Computed properties of AgAuCd2Sb2 (R3m)

The starting structure is that of AuCdSb (F-43m), with half of the Au replaced by Ag in one ordered arrangement.

How was it computed?
Structure relaxed by PBE in the program VASP. Relaxed separately: the machine-learned potential MACE-MPA-0.

Computing times, on virtual CPUs of a shared server
Method | k-points | One run
PBE (VASP) | 9×9×9 | 2.7 min on 1 CPU
MACE-MPA-0 | n/a | under 1 s on 1 CPU
One run is the wall time to compute the 6-atom cell from scratch, at fixed geometry with those k-points, plus any analysis of its bands, orbitals and charges, which differs between methods.

The density of states is a broadened average over interpolated bands, and can be 20% or more from the value at the Fermi level itself.

Where are the atoms?
Trigonal, R3m (No. 160, hexagonal axes), with a = 4.722 Å, c = 23.132 Å
Ag 3a (0, 0, 0.6249)
Cd 3a (0, 0, 0.2504), 3a (0, 0, 0.7498)
Sb 3a (0, 0, 0), 3a (0, 0, 0.4997)
Au 3a (0, 0, 0.1252)

What is known of its stability?
At 0 K, MACE-MPA-0 finds no imaginary vibration in a supercell of 48 atoms.

What does the calculation predict?
Formation energy (eV/atom): PBE gives −0.058, MACE-MPA-0 gives −0.058
Volume per atom (Å³): PBE gives 24.81, MACE-MPA-0 gives 24.69
Bulk modulus (GPa): MACE-MPA-0 gives 63
Density of states at E_F (states/eV per atom): PBE gives 0.30

It has no band gap in PBE.